Relaxed structures: MgLi

Films of MgLi with (110) faces were cut to different thicknesses. Each has the bulk's composition, and bare surfaces. The in-plane lattice was held at the bulk's, and all atoms relaxed.

The (110) surface of MgLi (Pm-3m), 4.8 Å film, relaxed in PBEsol (VASP):
4
Lattice="3.4092 0 0 0 4.8213 0 0 0 15.4194" pbc="T T F"
Li 0 2.411 6
Mg 1.705 0 6.812
Mg 1.705 2.411 8.607
Li 0 0 9.42

The (110) surface of MgLi (Pm-3m), 9.7 Å film, relaxed in PBEsol (VASP):
8
Lattice="3.4092 0 0 0 4.8213 0 0 0 20.2583" pbc="T T F"
Li 0 2.411 6.257
Mg 1.705 0 6.715
Mg 1.705 2.411 8.746
Li 0 0 9.12
Li 0 2.411 11.138
Mg 1.705 0 11.512
Mg 1.705 2.411 13.544
Li 0 0 14.001

The (110) surface of MgLi (Pm-3m), 14.5 Å film, relaxed in PBEsol (VASP):
12
Lattice="3.4092 0 0 0 4.8213 0 0 0 25.0971" pbc="T T F"
Li 0 2.411 6.294
Mg 1.705 0 6.68
Mg 1.705 2.411 8.829
Li 0 0 9.04
Li 0 2.411 11.292
Mg 1.705 0 11.394
Mg 1.705 2.411 13.703
Li 0 0 13.805
Li 0 2.411 16.057
Mg 1.705 0 16.268
Mg 1.705 2.411 18.418
Li 0 0 18.803

The (110) surface of MgLi (Pm-3m), 19.4 Å film, relaxed in PBEsol (VASP):
16
Lattice="3.4092 0 0 0 4.8213 0 0 0 29.9359" pbc="T T F"
Li 0 2.411 6.285
Mg 1.705 0 6.684
Mg 1.705 2.411 8.831
Li 0 0 9.042
Li 0 2.411 11.297
Mg 1.705 0 11.369
Mg 1.705 2.411 13.75
Li 0 0 13.752
Mg 1.705 0 16.186
Li 0 2.411 16.184
Li 0 0 18.639
Mg 1.705 2.411 18.567
Li 0 2.411 20.894
Mg 1.705 0 21.105
Mg 1.705 2.411 23.252
Li 0 0 23.651
